Relaxed structures: CdHg2Zn3Se6

One point defect at a time was put into CdHg2Zn3Se6: Se vacancy (site 3 of 6); Se vacancy (site 4 of 6); Hg vacancy (site 2 of 2). The perfect cell has 24 atoms. Its lattice was held, and the atoms relaxed.

CdHg2Zn3Se6 (Pmm2), relaxed in r2SCAN+SOC:
{"group": "Pmm2", "cell": {"a": 4.153, "b": 4.156, "c": 17.899}, "sites": [["Cd", "1d", 0.5, 0.5, 0.5053], ["Hg", "1a", 0, 0, 0.323], ["Hg", "1d", 0.5, 0.5, 0.8383], ["Se", "1b", 0, 0.5, 0.2311], ["Se", "1b", 0, 0.5, 0.5965], ["Se", "1b", 0, 0.5, 0.9305], ["Se", "1c", 0.5, 0, 0.0808], ["Se", "1c", 0.5, 0, 0.415], ["Se", "1c", 0.5, 0, 0.7464], ["Zn", "1a", 0, 0, 0.0051], ["Zn", "1a", 0, 0, 0.6716], ["Zn", "1d", 0.5, 0.5, 0.1564]]}

A neutral Se vacancy (site 3 of 6) in CdHg2Zn3Se6 (Pmm2), 24-atom cell, relaxed in r2SCAN:
23
Lattice="-4.1554 4.1584 0 -4.1554 -4.1584 0 4.1554 0 17.9459" pbc="T T T"
Zn -4.145 -0.004 0.112
Zn 0.005 -0.004 0.157
Se -6.191 -0.004 1.502
Se -2.085 -0.004 1.507
Zn -2.031 -2.09 2.92
Zn -2.031 2.083 2.92
Se -4.097 -2.392 4.311
Se -4.097 2.384 4.311
Hg -3.909 -0.004 5.041
Hg 0.998 -0.004 7.074
Se -2.051 -0.004 7.21
Cd -2.308 -1.948 8.899
Cd -2.308 1.942 8.899
Se -0.21 -2.096 10.551
Se -0.211 2.089 10.551
Zn -0.148 -0.004 11.933
Zn -4.308 -0.004 11.959
Se -2.211 -0.004 13.3
Se 1.932 -0.004 13.303
Hg -2.116 -2.08 15.017
Hg -2.116 2.073 15.016
Se -0.036 -2.093 16.696
Se -0.036 2.086 16.696

A neutral Se vacancy (site 3 of 6) in CdHg2Zn3Se6 (Pmm2), 24-atom cell, relaxed in PBEsol:
23
Lattice="-4.1316 4.1345 0 -4.1316 -4.1345 0 4.1316 0 17.7784" pbc="T T T"
Zn -4.113 -0.003 0.121
Zn 0.017 -0.003 0.169
Se -6.143 -0.003 1.522
Se -2.063 -0.003 1.523
Zn -2.009 -2.075 2.933
Zn -2.009 2.069 2.933
Se -4.057 -2.386 4.326
Se -4.057 2.38 4.326
Hg -3.823 -0.003 5.093
Hg 0.932 -0.005 6.901
Se -2.003 -0.005 7.154
Cd -2.32 -2.017 8.762
Cd -2.32 2.006 8.763
Se -0.231 -2.087 10.416
Se -0.23 2.079 10.416
Zn -4.273 -0.004 11.819
Zn -0.161 -0.004 11.788
Se -2.199 -0.004 13.176
Se 1.919 -0.004 13.159
Hg -2.117 -2.078 14.866
Hg -2.117 2.07 14.867
Se -0.041 -2.081 16.542
Se -0.041 2.075 16.542

A neutral Se vacancy (site 4 of 6) in CdHg2Zn3Se6 (Pmm2), 24-atom cell, relaxed in r2SCAN:
23
Lattice="-4.1554 4.1584 0 -4.1554 -4.1584 0 4.1554 0 17.9459" pbc="T T T"
Zn -4.171 -0.05 0.088
Zn -4.171 4.116 0.062
Se -6.26 -0.006 1.457
Se -2.082 -0.006 1.457
Zn -2.163 -2.077 2.893
Zn -2.023 2.081 2.893
Se -4.171 2.122 4.207
Se -4.171 -1.834 4.301
Hg -0.015 0.14 5.761
Hg -4.171 0.547 6.344
Se -2.24 -3.923 7.704
Se -1.946 0.235 7.704
Cd -2.648 -1.801 9.368
Cd -1.537 2.357 9.368
Se -0.015 -2.169 10.437
Zn -4.171 -0.321 11.378
Zn -0.015 -0.715 12.304
Se -2.198 -0.16 13.149
Se 2.167 -0.16 13.149
Hg -2.112 -2.212 14.915
Hg -2.074 1.946 14.915
Se -0.015 -2.134 16.6
Se -0.015 2.004 16.615

A neutral Se vacancy (site 4 of 6) in CdHg2Zn3Se6 (Pmm2), 24-atom cell, relaxed in PBEsol:
23
Lattice="-4.1316 4.1345 0 -4.1316 -4.1345 0 4.1316 0 17.7784" pbc="T T T"
Zn -4.147 -0.026 0.082
Zn -0.015 -0.028 0.061
Se -6.22 0.027 1.456
Se -2.073 0.028 1.456
Zn -2.134 -2.024 2.879
Zn -2.027 2.111 2.879
Se -4.147 2.133 4.18
Se -4.147 -1.899 4.307
Hg -0.015 0.041 5.852
Hg -4.147 0.283 6.093
Se -2.168 -3.879 7.635
Se -1.993 0.256 7.635
Cd -2.626 -1.776 9.279
Cd -1.536 2.358 9.279
Se -0.015 -2.155 10.326
Zn -4.147 -0.321 11.265
Zn -0.015 -0.699 12.186
Se -2.194 -0.137 13.025
Se 2.164 -0.137 13.025
Hg -2.091 -2.172 14.765
Hg -2.07 1.962 14.765
Se -0.015 -2.103 16.446
Se -0.015 2.013 16.449

A neutral Hg vacancy (site 2 of 2) in CdHg2Zn3Se6 (Pmm2), 24-atom cell, relaxed in r2SCAN:
23
Lattice="-4.1554 4.1584 0 -4.1554 -4.1584 0 4.1554 0 17.9459" pbc="T T T"
Se -6.233 0.006 1.373
Se -2.078 -0.006 1.373
Zn -2.078 -2.079 2.729
Zn -2.078 2.079 2.72
Se -4.158 -2.079 4.107
Se -4.153 2.079 4.107
Hg -4.155 0 5.799
Hg 0 0 5.799
Se -6.233 0.007 7.482
Se -2.078 -0.007 7.482
Cd -2.078 2.079 9.137
Cd -2.078 -2.079 9.164
Se 0.011 -2.079 10.785
Se -0.011 2.079 10.785
Zn -4.155 0 12.211
Zn 0 0 12.211
Se -2.078 -0.135 13.526
Se 2.078 0.135 13.526
Hg -2.078 2.079 15.014
Se -0.113 -2.079 16.58
Se 0.113 2.079 16.58
Zn -4.155 0 17.882
Zn 0 0 17.882

A neutral Hg vacancy (site 2 of 2) in CdHg2Zn3Se6 (Pmm2), 24-atom cell, relaxed in PBEsol:
23
Lattice="-4.1316 4.1345 0 -4.1316 -4.1345 0 4.1316 0 17.7784" pbc="T T T"
Se -6.197 0.008 1.345
Se -2.066 -0.008 1.345
Zn -2.066 -2.067 2.702
Zn -2.066 2.067 2.686
Se -4.135 -2.067 4.074
Se -4.128 2.067 4.074
Hg -4.132 0 5.75
Hg 0 0 5.75
Se -6.197 0.009 7.417
Se -2.066 -0.009 7.417
Cd -2.066 -2.067 9.091
Cd -2.066 2.067 9.054
Se 0.015 -2.067 10.693
Se -0.015 2.067 10.693
Zn -4.132 0 12.112
Zn 0 0 12.112
Se -2.066 -0.157 13.428
Se 2.066 0.157 13.428
Hg -2.066 2.067 14.877
Se -0.14 -2.067 16.39
Se 0.14 2.067 16.39
Zn -4.132 0 17.695
Zn 0 0 17.695

A neutral Hg vacancy (site 2 of 2) in CdHg2Zn3Se6 (Pmm2), 24-atom cell, relaxed in r2SCAN+SOC:
23
Lattice="-4.1529 4.156 0 -4.1529 -4.156 0 4.1529 0 17.8987" pbc="T T T"
Se -6.229 0.005 1.371
Se -2.076 -0.005 1.371
Zn -2.076 -2.078 2.727
Zn -2.076 2.078 2.719
Se -4.155 -2.078 4.108
Se -4.151 2.078 4.108
Hg -4.153 0 5.782
Hg 0 0 5.782
Se -6.229 0.006 7.452
Se -2.076 -0.006 7.452
Cd -2.076 -2.078 9.131
Cd -2.076 2.078 9.108
Se 0.01 -2.078 10.754
Se -0.01 2.078 10.754
Zn -4.153 0 12.18
Zn 0 0 12.18
Se -2.076 -0.126 13.495
Se 2.076 0.126 13.495
Hg -2.076 2.078 14.99
Se -0.114 -2.078 16.527
Se 0.114 2.078 16.527
Zn -4.153 0 17.833
Zn 0 0 17.833
